MnFeCo2 (P4/mmm)

This crystal was modelled from BeFeCo2 (P4/mmm; itself made from CoFe by substitution) by replacing Be by Mn.

PBEsol: plane-wave DFT (VASP), gave the structure
PET-OMat-S: machine-learned potential, relaxed for itself

Computing times, on virtual CPUs of a shared server
Method | k-points | One run
PBEsol (VASP) | 10×10×14 | 3.8 min on 1 CPU
PET-OMat-S | n/a | under 1 s on 1 CPU
One run is the wall time to compute the 4-atom cell from scratch, at fixed geometry with those k-points, plus any analysis of its bands, orbitals and charges, which differs between methods.

The density of states is a broadened average over interpolated bands, and can be 20% or more from the value at the Fermi level itself. The formation energy's elemental references include antiferromagnetic fcc Mn. The Fermi velocity is from interpolated bands, which at times puts it 10 to 20% too low. The spins were started parallel, and another order may lie lower.

{"space_group": "P4/mmm (No. 123)", "abc_angstrom": [3.98, 3.98, 2.806], "angles": [90, 90, 90], "sites": [["Mn", "1c", 0.5, 0.5, 0], ["Fe", "1a", 0, 0, 0], ["Co", "2e", 0, 0.5, 0.5]]}

Property | PBEsol | PET-OMat-S
Formation energy (eV/atom) | −0.009 | −0.060
Spin moment per atom (μB) | 2.21 | n/a
Volume per atom (Å³) | 11.11 | 11.71
Bulk modulus (GPa) | n/a | 159
Density of states at E_F (states/eV per atom) | 0.53 | n/a
Mean Fermi velocity (10⁵ m/s) | 3.5 | n/a

It has no band gap in PBEsol, and the states at the Fermi level are mainly Co d, Mn d and Fe d.

At 0 K, PET-OMat-S finds no imaginary vibration in a supercell of 64 atoms.